Relaxed structures from a DFT study of Nb on Si's site in Si2ON2 (Cmc21)

They can include metastable forms and reference structures, such as a clean host or a free molecule. Learned potentials proposed many of the starting structures, and made any amorphous part.

A periodic cell (N32NbO16Si31, charge -3), relaxed in r2SCAN:
80
Lattice="8.8846 -5.5009 0 -8.8846 -5.5009 0 0 -5.5009 -9.712" pbc="T T T"
Si -2.851 -12.925 -9.705
Si -2.876 -7.368 -9.701
O -4.428 -12.59 -9.49
O 4.418 -12.63 -9.503
O 0.024 -9.833 -9.485
N 2.446 -14.453 -8.989
N 1.926 -11.702 -9.002
N -1.94 -11.649 -8.971
N 6.882 -11.644 -8.959
N 2.584 -8.999 -9.005
N -2.47 -8.896 -8.977
N -2.469 -14.411 -8.946
N 1.864 -6.394 -8.905
O 0.021 -5.161 -7.927
Si -6.032 -9.103 -7.36
Si -1.568 -11.784 -7.296
Si 1.594 -11.821 -7.317
Si 6.031 -9.067 -7.286
Si -2.859 -8.984 -7.297
Si 2.87 -9.015 -7.301
Si -1.328 -6.188 -7.337
Si 1.32 -6.248 -7.292
O 0.007 -12.094 -7.056
O -4.428 -9.355 -7.104
O 4.447 -9.325 -7.039
N 2.491 -13.075 -6.566
N 1.974 -10.307 -6.568
N -2.508 -7.477 -6.587
N 2.499 -7.507 -6.595
O -0.029 -7.01 -6.609
N -2.467 -13.036 -6.538
N -6.818 -10.345 -6.477
N -1.94 -10.268 -6.549
N 6.85 -10.309 -6.461
Si 2.904 -7.349 -4.969
Si -1.531 -10.111 -4.883
Si 1.627 -10.139 -4.88
Si -6.023 -7.411 -4.903
Si -2.857 -7.37 -4.933
Si 6.048 -7.367 -4.873
Si 1.597 -4.659 -4.881
Si -1.583 -4.646 -4.855
O 4.48 -6.996 -4.654
O 0.045 -9.793 -4.649
O -4.444 -7.098 -4.639
O 0.007 -4.352 -4.628
N 1.93 -11.689 -4.16
N 2.618 -8.873 -4.234
N -1.889 -11.638 -4.127
N -6.411 -8.897 -4.117
N -2.471 -8.875 -4.134
N 6.42 -8.869 -4.092
N 1.974 -6.158 -4.114
N -1.978 -6.14 -4.083
Si -2.883 -9.041 -2.467
Si 2.913 -8.966 -2.547
Si 1.595 -6.288 -2.459
Si 2.851 -3.523 -2.46
Si -1.574 -6.303 -2.434
Si 7.299 -6.259 -2.427
Si -7.267 -6.232 -2.424
Si -2.844 -3.527 -2.428
O -4.463 -9.35 -2.26
O 4.466 -9.357 -2.215
O 0.011 -6.612 -2.21
O 0.007 -12.032 -2.128
N 1.858 -10.116 -2.034
N -2.061 -10.3 -1.712
N -6.349 -7.519 -1.702
N -2.491 -7.544 -1.677
N 2.553 -7.49 -1.726
N 6.407 -7.531 -1.677
N -1.93 -4.785 -1.678
N 1.927 -4.768 -1.707
Nb 1.042 -10.387 -0.202
Si 2.843 -7.492 -0.014
Si 1.601 -4.68 -0.021
Si -1.561 -4.634 -0.003
Si 7.458 -4.635 -0.028
Si 2.873 -1.938 0

A periodic cell (N32NbO16Si31, charge +1), relaxed in HSE06:
80
Lattice="8.8846 -5.5009 0 -8.8846 -5.5009 0 0 -5.5009 -9.712" pbc="T T T"
Si -1.569 -10.189 -9.703
Si 7.114 -10.143 -9.695
O 4.504 -12.504 -9.551
O -4.501 -12.505 -9.514
O 0.004 -9.869 -9.452
O -0.233 -15.148 -9.409
N 1.956 -11.699 -8.96
N 2.525 -8.975 -8.968
N 2.679 -14.351 -8.892
N -1.966 -11.693 -8.949
N 6.947 -11.676 -8.946
N -2.492 -8.936 -8.947
N 6.183 -8.926 -8.948
N 1.9 -6.266 -8.94
Si 1.571 -11.854 -7.286
Si -1.561 -11.845 -7.282
Si -2.817 -9.084 -7.262
Si 2.855 -9.103 -7.28
Si 5.955 -9.067 -7.251
Si -1.58 -6.31 -7.271
Si -5.922 -9.072 -7.209
Si 1.565 -6.351 -7.242
O 0.007 -12.218 -7.069
O -4.376 -9.438 -6.954
O -0.006 -6.625 -7.016
O 4.405 -9.42 -6.944
N -2.511 -13.062 -6.522
N 2.532 -13.067 -6.523
N -6.915 -10.322 -6.55
N -1.878 -10.321 -6.526
N 1.905 -10.331 -6.547
N 6.92 -10.304 -6.532
N -2.483 -7.565 -6.522
N 2.5 -7.583 -6.536
Si 1.572 -10.182 -4.871
Si -5.995 -7.44 -4.858
Si -2.863 -7.42 -4.851
Si 2.898 -7.422 -4.874
Si -1.572 -4.67 -4.862
Si 1.571 -4.688 -4.866
Si -1.545 -10.167 -4.845
Si 6.031 -7.412 -4.846
O 0.021 -9.834 -4.566
O -4.435 -7.109 -4.59
O 4.457 -7.087 -4.598
O 0.006 -4.364 -4.639
N 1.922 -11.719 -4.152
N -1.925 -11.675 -4.092
N -6.39 -8.951 -4.117
N -2.485 -8.929 -4.101
N 2.543 -8.945 -4.149
N 6.417 -8.92 -4.098
N -1.95 -6.173 -4.097
N 1.949 -6.202 -4.111
Si 2.953 -9.065 -2.505
Si -7.318 -6.393 -2.502
Si -2.898 -9.069 -2.442
Si 1.553 -6.365 -2.442
Si -1.578 -6.344 -2.427
Si 7.306 -6.31 -2.419
Si -2.811 -3.581 -2.429
Si 2.853 -3.621 -2.448
O -4.464 -9.404 -2.198
O 4.493 -9.382 -2.184
O -0.009 -6.703 -2.195
O 0.005 -12.063 -2.139
N 2.022 -10.358 -1.831
N -2.019 -10.325 -1.661
N -6.435 -7.618 -1.691
N -2.523 -7.571 -1.666
N 2.469 -7.628 -1.658
N 6.453 -7.589 -1.664
N 1.941 -4.864 -1.679
N -1.922 -4.834 -1.665
Si -2.933 -7.395 -0.002
Si 2.95 -7.353 -0.017
Si 1.567 -4.698 -0.006
Nb -7.367 -4.585 -0.035
Si 2.86 -1.982 -0.029
Si -2.824 -1.929 -0.004

A periodic cell (N32NbO16Si31, net moment 1 μB), relaxed in HSE06:
80
Lattice="8.8846 -5.5009 0 -8.8846 -5.5009 0 0 -5.5009 -9.712" pbc="T T T"
Nb 1.436 -15.526 -9.663
Si -1.567 -10.184 -9.708
Si 1.584 -10.2 -9.711
O -4.5 -12.483 -9.55
O 4.538 -12.424 -9.558
O -0.329 -14.921 -9.538
O 0.01 -9.879 -9.452
N -1.971 -11.692 -8.958
N 1.974 -11.7 -8.957
N 7.002 -11.654 -8.965
N 2.547 -8.981 -8.966
N -2.487 -8.92 -8.951
N 6.109 -8.934 -8.958
N -6.092 -8.836 -8.886
N 1.897 -6.303 -8.931
Si 1.581 -11.855 -7.287
Si -1.556 -11.843 -7.294
Si -2.809 -9.071 -7.265
Si 2.846 -9.098 -7.273
Si 5.933 -9.063 -7.259
Si 1.577 -6.35 -7.267
Si -1.56 -6.289 -7.281
Si -5.893 -9.055 -7.221
O 0.01 -12.219 -7.081
O 0 -6.596 -6.972
O -4.352 -9.421 -6.895
O 4.394 -9.416 -6.907
N -6.9 -10.312 -6.564
N -2.514 -13.056 -6.534
N 2.534 -13.061 -6.512
N -1.862 -10.314 -6.541
N 1.899 -10.331 -6.54
N 6.913 -10.291 -6.542
N 2.488 -7.586 -6.522
N -2.474 -7.545 -6.535
Si -1.543 -10.166 -4.856
Si 1.577 -10.181 -4.856
Si -2.863 -7.411 -4.864
Si 2.888 -7.429 -4.865
Si 6.022 -7.412 -4.857
Si -1.572 -4.664 -4.871
Si 1.577 -4.684 -4.883
Si -6.005 -7.431 -4.849
O 0.006 -4.363 -4.66
O 0.017 -9.836 -4.571
O -4.435 -7.108 -4.595
O 4.453 -7.087 -4.61
N -1.938 -11.672 -4.109
N 1.921 -11.715 -4.141
N -6.4 -8.946 -4.117
N -2.483 -8.923 -4.118
N 2.534 -8.94 -4.133
N 6.414 -8.918 -4.103
N -1.951 -6.167 -4.103
N 1.955 -6.19 -4.111
Si -2.908 -9.067 -2.459
Si 2.909 -9.086 -2.464
Si -7.324 -6.355 -2.471
Si 1.575 -6.357 -2.436
Si -1.569 -6.343 -2.431
Si 7.296 -6.315 -2.433
Si -2.835 -3.584 -2.432
Si 2.834 -3.599 -2.445
O -0.015 -12.091 -2.175
O -4.476 -9.377 -2.223
O 4.477 -9.392 -2.196
O 0.002 -6.687 -2.21
N 1.968 -10.343 -1.818
N -2.064 -10.342 -1.68
N -6.45 -7.61 -1.685
N -2.511 -7.576 -1.676
N 2.507 -7.596 -1.661
N 6.445 -7.594 -1.673
N 1.94 -4.852 -1.676
N -1.927 -4.832 -1.67
Si -2.945 -7.395 -0.014
Si 2.99 -7.362 -0.007
Si 7.103 -4.602 -0.007
Si 2.848 -1.959 -0.021
Si -2.808 -1.902 -0.01

A periodic cell (N32NbO16Si31, charge -1, net moment 2 μB), relaxed in HSE06:
80
Lattice="8.8846 -5.5009 0 -8.8846 -5.5009 0 0 -5.5009 -9.712" pbc="T T T"
Nb 1.339 -15.489 -9.69
Si -1.565 -10.174 -9.701
Si 1.598 -10.226 -9.711
Si 7.08 -10.055 -9.676
O -4.55 -12.445 -9.556
O 4.539 -12.404 -9.608
O -0.426 -14.824 -9.352
O 0.018 -9.902 -9.446
N -2.002 -11.678 -8.955
N 1.973 -11.729 -8.965
N 2.573 -9.017 -8.973
N 6.002 -8.921 -8.957
N 1.793 -6.378 -8.957
N 6.981 -11.626 -8.949
N -6.04 -8.858 -8.91
N -2.473 -8.898 -8.947
Si 1.585 -11.884 -7.297
Si -1.56 -11.833 -7.297
Si -5.888 -9.093 -7.267
Si -2.808 -9.057 -7.261
Si 2.833 -9.109 -7.275
Si 5.903 -9.043 -7.251
Si 1.565 -6.354 -7.308
Si -1.56 -6.266 -7.273
O 0.002 -12.217 -7.093
O -4.339 -9.424 -6.879
O 4.378 -9.405 -6.86
O -0.013 -6.565 -6.925
N -6.86 -10.349 -6.561
N 2.524 -13.1 -6.526
N -2.52 -13.037 -6.53
N 1.905 -10.36 -6.546
N -1.85 -10.298 -6.539
N 6.891 -10.269 -6.537
N 2.455 -7.606 -6.526
N -2.475 -7.53 -6.531
Si 1.599 -10.209 -4.857
Si -1.526 -10.149 -4.854
Si -6.013 -7.469 -4.867
Si 2.883 -7.453 -4.878
Si -2.865 -7.4 -4.862
Si 1.596 -4.719 -4.899
Si -1.564 -4.648 -4.875
Si 6.027 -7.388 -4.85
O 0.021 -4.381 -4.68
O 0.038 -9.838 -4.576
O -4.442 -7.13 -4.604
O 4.451 -7.087 -4.622
N 1.913 -11.756 -4.164
N -1.942 -11.643 -4.094
N -6.388 -8.982 -4.124
N 2.565 -8.969 -4.145
N -2.454 -8.9 -4.107
N 6.457 -8.884 -4.099
N 1.947 -6.222 -4.112
N -1.971 -6.142 -4.097
Si -2.899 -9.056 -2.451
Si 2.936 -9.115 -2.464
Si -7.271 -6.355 -2.47
Si 2.84 -3.63 -2.45
Si 1.571 -6.387 -2.438
Si -1.581 -6.33 -2.426
Si 7.334 -6.277 -2.417
Si -2.792 -3.546 -2.429
O 0.019 -12.051 -2.189
O -4.461 -9.415 -2.245
O 4.526 -9.316 -2.208
O -0.013 -6.697 -2.217
N 2.103 -10.404 -1.838
N -2.024 -10.302 -1.657
N -6.451 -7.656 -1.696
N -2.545 -7.55 -1.671
N 2.497 -7.62 -1.673
N 6.499 -7.566 -1.66
N 1.942 -4.881 -1.68
N -1.909 -4.813 -1.666
Si -3.004 -7.373 -0.007
Si 2.994 -7.401 -0.016
Si 2.794 -1.96 -0.019
Si -2.804 -1.877 -0.009

A periodic cell (N32NbO16Si31, charge -2, net moment 1 μB), relaxed in HSE06:
80
Lattice="8.8846 -5.5009 0 -8.8846 -5.5009 0 0 -5.5009 -9.712" pbc="T T T"
Si -2.87 -12.989 -9.696
Si 2.917 -12.899 -9.688
Si -1.597 -10.205 -9.691
Si 1.575 -10.168 -9.701
Si -2.845 -7.415 -9.692
Si 2.833 -7.366 -9.693
O 4.477 -12.52 -9.559
Si 7.514 -10.143 -9.647
O -4.444 -12.63 -9.467
O -0.015 -9.883 -9.477
N -6.995 -11.689 -8.982
N 2.498 -8.932 -8.963
N 2.624 -14.345 -8.866
N -1.97 -11.709 -8.937
N 1.976 -11.66 -8.942
N 6.913 -11.707 -8.912
N -2.521 -8.957 -8.936
N 6.336 -8.997 -8.934
Si 1.566 -6.289 -7.356
Si -1.556 -11.868 -7.281
Si 1.6 -11.842 -7.276
Si -2.844 -9.101 -7.251
Si 2.85 -9.058 -7.29
Si 5.992 -9.113 -7.28
Si -1.558 -6.338 -7.279
Si -5.962 -9.082 -7.249
O 0.023 -12.181 -7.052
O 4.415 -9.387 -6.989
O 0.007 -6.618 -6.963
O -4.398 -9.421 -6.923
N -2.47 -13.107 -6.513
N 2.528 -13.069 -6.502
N -1.91 -10.353 -6.516
N 6.899 -10.351 -6.497
N -6.905 -10.319 -6.509
N 1.935 -10.318 -6.534
N -2.454 -7.603 -6.495
N 2.48 -7.549 -6.546
Si 1.595 -10.191 -4.853
Si 2.881 -7.416 -4.894
Si 1.585 -4.694 -4.855
Si -1.552 -10.201 -4.837
Si -2.854 -7.46 -4.834
Si -6.005 -7.448 -4.844
Si 6.032 -7.443 -4.849
Si -1.577 -4.7 -4.844
O 0.019 -9.872 -4.602
O -4.428 -7.151 -4.591
O 4.459 -7.105 -4.637
O 0.002 -4.39 -4.62
N 2.532 -8.925 -4.152
N -1.942 -11.704 -4.086
N 1.944 -11.721 -4.141
N -2.469 -8.962 -4.075
N -6.395 -8.95 -4.083
N 6.405 -8.947 -4.08
N -1.97 -6.195 -4.08
N 1.98 -6.19 -4.085
Si 2.863 -9.099 -2.472
Si -7.308 -6.359 -2.453
Si -2.845 -9.133 -2.392
Si -1.597 -6.359 -2.409
Si 7.328 -6.351 -2.402
Si 1.578 -6.341 -2.42
Si -2.865 -3.594 -2.409
Si 2.884 -3.589 -2.41
O 0.008 -12.249 -2.26
O -0.007 -6.586 -2.259
O -4.433 -9.451 -2.204
O 4.441 -9.387 -2.204
N 1.903 -10.332 -1.864
N -6.367 -7.581 -1.678
N -2.547 -7.587 -1.681
N 2.472 -7.606 -1.652
N 1.957 -4.835 -1.659
N -1.94 -10.373 -1.641
N 6.426 -7.611 -1.649
N -1.981 -4.854 -1.646
O -0.263 -8.534 -0.411
Nb 1.052 -9.715 -0.123

A periodic cell (N32NbO16Si31, charge -3), relaxed in HSE06:
80
Lattice="8.8846 -5.5009 0 -8.8846 -5.5009 0 0 -5.5009 -9.712" pbc="T T T"
O 4.519 -12.32 -9.682
Si 1.561 -10.164 -9.704
Si 2.826 -7.359 -9.701
Nb 1.012 -15.245 -9.474
O -4.442 -12.641 -9.53
O -0.045 -9.895 -9.484
N -1.971 -11.74 -8.959
N -2.597 -8.994 -8.967
N 6.332 -9.042 -9.002
N 2.475 -8.915 -8.967
N -1.907 -6.307 -8.963
O 0.295 -13.74 -8.919
N -6.968 -11.708 -8.921
N 2.024 -11.63 -8.947
N -5.856 -8.844 -8.949
Si -1.541 -11.883 -7.303
Si 1.59 -11.836 -7.304
Si -2.884 -9.121 -7.267
Si 2.869 -9.062 -7.299
Si 6.024 -9.146 -7.342
Si -5.907 -9.047 -7.317
Si -1.522 -6.376 -7.32
Si 1.569 -6.322 -7.31
O 4.441 -9.39 -7.042
O 0.022 -12.029 -6.931
O 0.021 -6.703 -6.909
O -4.402 -9.433 -6.785
N -2.446 -13.148 -6.554
N -1.954 -10.375 -6.551
N -6.945 -10.275 -6.582
N 2.506 -13.061 -6.524
N 6.895 -10.397 -6.538
N 1.97 -10.31 -6.532
N -2.461 -7.619 -6.533
N 2.513 -7.557 -6.526
Si -1.576 -10.231 -4.88
Si 1.579 -10.163 -4.862
Si -2.873 -7.489 -4.873
Si 6.031 -7.492 -4.895
Si -6.034 -7.41 -4.863
Si 2.879 -7.421 -4.868
Si -1.594 -4.743 -4.884
Si 1.569 -4.656 -4.905
O -0.021 -4.404 -4.654
O -0.011 -9.869 -4.649
O -4.441 -7.142 -4.622
O 4.467 -7.136 -4.649
N -1.942 -11.751 -4.147
N 1.953 -11.668 -4.113
N -2.509 -8.998 -4.113
N 6.373 -9.004 -4.122
N -6.454 -8.903 -4.103
N 2.476 -8.9 -4.113
N -1.96 -6.243 -4.105
N 1.99 -6.143 -4.119
Si 7.275 -6.39 -2.455
Si -2.897 -9.167 -2.43
Si 2.797 -9.081 -2.406
Si -1.576 -6.398 -2.434
Si 1.599 -6.305 -2.441
Si -7.364 -6.249 -2.42
Si -2.911 -3.652 -2.447
Si 2.81 -3.518 -2.427
O -0.035 -12.219 -2.275
O 0.016 -6.636 -2.254
O 4.396 -9.439 -2.239
O -4.501 -9.343 -2.239
N 1.768 -10.23 -1.778
N -2.1 -10.459 -1.699
N -2.463 -7.657 -1.685
N 6.419 -7.683 -1.698
N -6.43 -7.516 -1.675
N 2.533 -7.52 -1.693
N -2.002 -4.903 -1.675
N 1.906 -4.782 -1.679
Si -2.869 -7.525 -0.007
Si 2.981 -7.38 -0.005
Si 7.51 -4.752 -0.01
Si -1.63 -4.727 0.001
Si -2.879 -1.939 -0.034

A periodic cell (N32NbO16Si31, charge -5), relaxed in HSE06:
80
Lattice="8.8846 -5.5009 0 -8.8846 -5.5009 0 0 -5.5009 -9.712" pbc="T T T"
Si 2.878 -12.987 -9.699
Si -2.937 -12.903 -9.673
Si -1.53 -10.161 -9.668
Si 1.647 -10.202 -9.679
Si -2.837 -7.394 -9.7
Si 2.824 -7.426 -9.707
Si 7.204 -10.133 -9.62
O 4.473 -12.587 -9.525
O -4.481 -12.499 -9.472
O 0.051 -9.872 -9.431
O -0.235 -15.148 -9.226
N 2.495 -14.44 -9.015
N 1.827 -6.297 -9.024
N -1.959 -11.674 -8.932
N 1.987 -11.695 -8.924
N 2.596 -8.993 -8.92
N -2.454 -8.915 -8.912
N 6.184 -8.91 -8.893
N 6.85 -11.651 -8.85
Si -6.089 -9.082 -7.402
Si 1.577 -6.327 -7.387
Si -1.571 -11.801 -7.254
Si -2.915 -9.064 -7.259
Si 1.617 -11.775 -7.226
Si 2.853 -9.102 -7.197
Si 5.989 -9.033 -7.203
Si -1.567 -6.302 -7.232
O 0.006 -12.046 -7.062
O -4.486 -9.328 -7.054
O -0.005 -6.616 -6.982
O 4.447 -9.328 -6.876
N -6.91 -10.352 -6.557
N -2.404 -13.062 -6.452
N 2.438 -13.114 -6.522
N -2.095 -10.351 -6.492
N 6.904 -10.304 -6.465
N -2.472 -7.572 -6.478
N 2.506 -7.546 -6.517
N 2.032 -10.349 -6.425
O -0.008 -9.679 -5.157
Si -1.515 -10.135 -4.856
Si 2.988 -7.455 -4.854
Si -6.056 -7.441 -4.865
Si 1.626 -4.737 -4.892
Si -2.869 -7.428 -4.813
Si 6.164 -7.313 -4.754
Si -1.554 -4.652 -4.814
O -4.449 -7.174 -4.635
O 4.561 -7 -4.631
O 0.039 -4.478 -4.643
Si 1.465 -10.098 -4.493
N 1.961 -11.734 -4.088
N -6.378 -8.987 -4.122
N 2.746 -8.948 -4.109
N 2.023 -6.218 -4.096
N -1.778 -11.592 -4.001
N -2.414 -8.896 -4.046
N 6.521 -8.858 -4.045
N -2.004 -6.143 -4.048
N 0.753 -9.776 -2.798
O 0.076 -1.995 -2.748
Si -2.838 -9.127 -2.389
Si -7.435 -6.587 -2.411
Si 1.62 -6.39 -2.428
Si -1.57 -6.333 -2.389
Si 2.894 -3.663 -2.448
Si -2.702 -3.471 -2.361
O -4.415 -9.496 -2.302
Si 2.962 -9.215 -2.345
O 0.01 -6.647 -2.233
Si 7.829 -6.324 -2.236
O 4.623 -9.223 -2.143
N -6.301 -7.721 -1.664
N 2.56 -7.562 -1.676
N 1.962 -4.878 -1.659
N -2.045 -10.34 -1.556
N -2.516 -7.565 -1.632
N 6.628 -7.525 -1.574
N -1.878 -4.816 -1.628
Nb 1.087 -10.173 -1.022

A periodic cell (N32NbO16Si31, charge -4, net moment 1 μB), relaxed in HSE06:
80
Lattice="8.8846 -5.5009 0 -8.8846 -5.5009 0 0 -5.5009 -9.712" pbc="T T T"
Si 2.911 -12.919 -9.677
Si -1.535 -10.193 -9.702
Si 1.626 -10.175 -9.667
Si 2.826 -7.404 -9.704
Si 7.242 -10.15 -9.641
O -4.462 -12.52 -9.497
O 4.498 -12.52 -9.447
O 0.027 -9.869 -9.422
O -0.226 -15.114 -9.233
N 2.57 -14.389 -8.982
N -6.996 -11.74 -8.98
N -1.939 -11.716 -8.976
N 6.159 -8.97 -8.958
N -2.489 -8.949 -8.968
N 1.979 -11.667 -8.904
N 6.951 -11.706 -8.927
N 2.557 -8.961 -8.904
Si -6.059 -9.061 -7.36
Si 1.601 -6.312 -7.352
Si -1.563 -11.837 -7.3
Si -2.908 -9.083 -7.297
Si 5.961 -9.086 -7.26
Si -1.538 -6.335 -7.273
Si 1.608 -11.764 -7.203
Si 2.821 -9.108 -7.185
O 0.002 -12.091 -7.051
O -4.465 -9.339 -7.017
O 0.017 -6.617 -6.975
O 4.425 -9.366 -6.902
N -2.441 -13.096 -6.53
N 2.453 -13.093 -6.498
N -2.064 -10.37 -6.548
N -6.899 -10.33 -6.54
N 6.907 -10.336 -6.518
N -2.458 -7.595 -6.518
N 2.498 -7.55 -6.503
N 1.985 -10.336 -6.394
O -0.037 -9.691 -5.03
Si -1.556 -10.147 -4.909
Si -2.864 -7.437 -4.85
Si 6.092 -7.395 -4.853
Si -1.531 -4.685 -4.867
Si 1.641 -4.711 -4.879
Si 2.938 -7.452 -4.846
Si -6.038 -7.435 -4.839
O 4.526 -7.046 -4.652
O -4.432 -7.134 -4.638
O 0.048 -4.426 -4.648
Si 1.437 -10.118 -4.395
N -1.868 -11.645 -4.102
N -6.345 -8.981 -4.1
N -2.473 -8.936 -4.087
N 2.677 -8.923 -4.072
N 6.521 -8.895 -4.102
N -1.945 -6.183 -4.088
N 2.015 -6.193 -4.088
N 1.945 -11.76 -4.049
N 0.789 -9.978 -2.65
Si -2.835 -9.138 -2.416
Si -1.523 -6.364 -2.42
Si 1.648 -6.353 -2.414
Si 7.447 -6.351 -2.418
Si -2.734 -3.554 -2.428
Si 2.896 -3.631 -2.419
Si 2.983 -9.144 -2.33
Si -7.331 -6.357 -2.329
O -0.004 -1.569 -2.29
O -4.404 -9.497 -2.227
O 4.617 -9.364 -2.232
O 0.049 -6.682 -2.219
N -6.329 -7.685 -1.658
N -2.476 -7.603 -1.666
N 6.444 -7.556 -1.66
N 2.659 -7.472 -1.67
N -1.847 -4.836 -1.673
N -1.966 -10.387 -1.619
N 1.937 -4.835 -1.648
Nb 1.357 -10.067 -0.795
Si -2.93 -7.436 -0.001
Si -2.853 -1.916 -0.008

A periodic cell (N32NbO16Si31, charge -1), relaxed in HSE06:
80
Lattice="8.8846 -5.5009 0 -8.8846 -5.5009 0 0 -5.5009 -9.712" pbc="T T T"
Si -2.868 -12.959 -9.686
Si -1.581 -10.197 -9.688
Si -2.87 -7.438 -9.683
Si 2.841 -7.381 -9.7
Si 7.433 -10.182 -9.627
O -4.447 -12.617 -9.46
O 4.445 -12.605 -9.51
O -0.004 -9.868 -9.479
N -7.023 -11.713 -8.973
N 1.966 -11.661 -8.959
N 2.504 -8.934 -8.972
N -2.506 -14.465 -8.921
N 2.507 -14.359 -8.89
N -1.963 -11.696 -8.927
N 6.869 -11.707 -8.895
N -2.502 -8.956 -8.927
Si -1.555 -11.857 -7.27
Si 1.595 -11.836 -7.291
Si -5.997 -9.086 -7.267
Si -2.863 -9.11 -7.253
Si 2.864 -9.067 -7.3
Si 6.006 -9.1 -7.264
Si -1.589 -6.354 -7.257
Si 1.549 -6.331 -7.328
O 0.022 -12.168 -7.046
O -4.433 -9.438 -7
O 4.43 -9.387 -7.01
O -0.016 -6.65 -6.986
N -2.461 -13.101 -6.5
N 2.524 -13.07 -6.521
N -1.934 -10.352 -6.499
N -6.955 -10.32 -6.538
N 1.947 -10.319 -6.545
N 6.911 -10.347 -6.495
N -2.486 -7.611 -6.486
N 2.493 -7.558 -6.548
Si 1.595 -10.182 -4.87
Si -6.001 -7.449 -4.861
Si 2.893 -7.414 -4.893
Si 1.572 -4.687 -4.863
Si -1.55 -10.194 -4.828
Si -2.86 -7.457 -4.82
Si 6.038 -7.436 -4.836
Si -1.578 -4.695 -4.835
O 0.023 -9.864 -4.609
O -4.433 -7.145 -4.583
O 4.465 -7.095 -4.631
O -0.002 -4.377 -4.607
N 1.942 -11.717 -4.152
N 2.539 -8.928 -4.157
N -1.929 -11.699 -4.067
N -2.462 -8.956 -4.06
N -6.388 -8.949 -4.099
N 6.404 -8.942 -4.073
N -1.97 -6.192 -4.075
N 1.978 -6.185 -4.11
Si 2.886 -9.07 -2.483
Si -7.3 -6.363 -2.48
Si -2.839 -9.114 -2.381
Si -1.581 -6.348 -2.407
Si 1.586 -6.326 -2.441
Si 7.323 -6.346 -2.388
Si -2.862 -3.595 -2.404
Si 2.895 -3.584 -2.425
O 0.006 -6.59 -2.257
O 0.017 -12.184 -2.179
O -4.423 -9.433 -2.192
O 4.445 -9.406 -2.193
N 1.901 -10.312 -1.872
N -6.361 -7.568 -1.689
N -2.513 -7.582 -1.658
N 2.511 -7.574 -1.691
N 1.961 -4.822 -1.675
N -1.931 -10.36 -1.617
N 6.416 -7.602 -1.64
N -1.968 -4.847 -1.643
O -0.075 -8.547 -0.411
Nb 1.079 -9.86 -0.141
Si 2.875 -7.408 -0.001
Si 1.577 -4.665 -0.004

A periodic cell (N32NbO16Si31, charge -3, net moment 2 μB), relaxed in HSE06:
80
Lattice="8.8846 -5.5009 0 -8.8846 -5.5009 0 0 -5.5009 -9.712" pbc="T T T"
Si 2.979 -12.885 -9.707
O 4.523 -12.358 -9.667
Si 1.567 -10.175 -9.696
Si 2.811 -7.366 -9.706
Nb 0.989 -15.166 -9.516
O -4.459 -12.623 -9.529
O -0.038 -9.906 -9.476
O 0.159 -13.7 -8.962
N -7.001 -11.714 -8.963
N -1.993 -11.729 -8.96
N -2.574 -8.984 -8.969
N 6.276 -9.041 -9.008
N 2.484 -8.928 -8.968
N -1.924 -6.282 -8.95
N 2.028 -11.64 -8.938
N -5.935 -8.849 -8.934
Si -1.537 -11.885 -7.313
Si 1.591 -11.842 -7.293
Si -5.928 -9.064 -7.299
Si -2.87 -9.115 -7.271
Si 2.856 -9.059 -7.295
Si 6.003 -9.136 -7.337
Si -1.531 -6.364 -7.307
Si 1.578 -6.282 -7.341
O 4.429 -9.383 -7.018
O 0.021 -12.024 -6.927
O 0.022 -6.641 -6.933
O -4.393 -9.403 -6.82
N -2.449 -13.141 -6.561
N -1.948 -10.372 -6.554
N 2.495 -13.074 -6.513
N 6.892 -10.381 -6.54
N -6.851 -10.322 -6.512
N 1.971 -10.318 -6.529
N -2.444 -7.616 -6.528
N 2.488 -7.556 -6.537
Si -1.566 -10.226 -4.885
Si 1.587 -10.174 -4.859
Si -2.87 -7.483 -4.872
Si 6.033 -7.483 -4.9
Si -6.035 -7.427 -4.857
Si 2.875 -7.425 -4.882
Si -1.578 -4.734 -4.886
Si 1.595 -4.685 -4.878
O 4.467 -7.136 -4.663
O -0.002 -4.418 -4.661
O -0.003 -9.868 -4.644
O -4.44 -7.15 -4.626
N -1.94 -11.743 -4.147
N 1.952 -11.685 -4.118
N -2.501 -8.992 -4.115
N 6.396 -8.989 -4.123
N -6.443 -8.918 -4.088
N 2.493 -8.911 -4.121
N -1.961 -6.232 -4.106
N 1.992 -6.171 -4.091
Si 7.295 -6.385 -2.461
Si -2.901 -9.156 -2.439
Si 2.819 -9.094 -2.417
Si -1.578 -6.394 -2.434
Si -7.332 -6.268 -2.419
Si 1.594 -6.331 -2.424
Si -2.888 -3.639 -2.45
Si 2.815 -3.545 -2.419
O -0.018 -12.203 -2.273
O -4.494 -9.374 -2.235
O 4.422 -9.414 -2.244
O 0.008 -6.649 -2.248
N 1.844 -10.27 -1.78
N -2.09 -10.447 -1.707
N 6.441 -7.67 -1.694
N -2.479 -7.648 -1.687
N -6.426 -7.549 -1.678
N 2.525 -7.546 -1.675
N -1.988 -4.894 -1.678
N 1.911 -4.807 -1.668
Si -2.893 -7.51 -0.009
Si -1.622 -4.727 -0.001
Si 7.427 -4.739 -0.027
Si -2.862 -1.939 -0.031
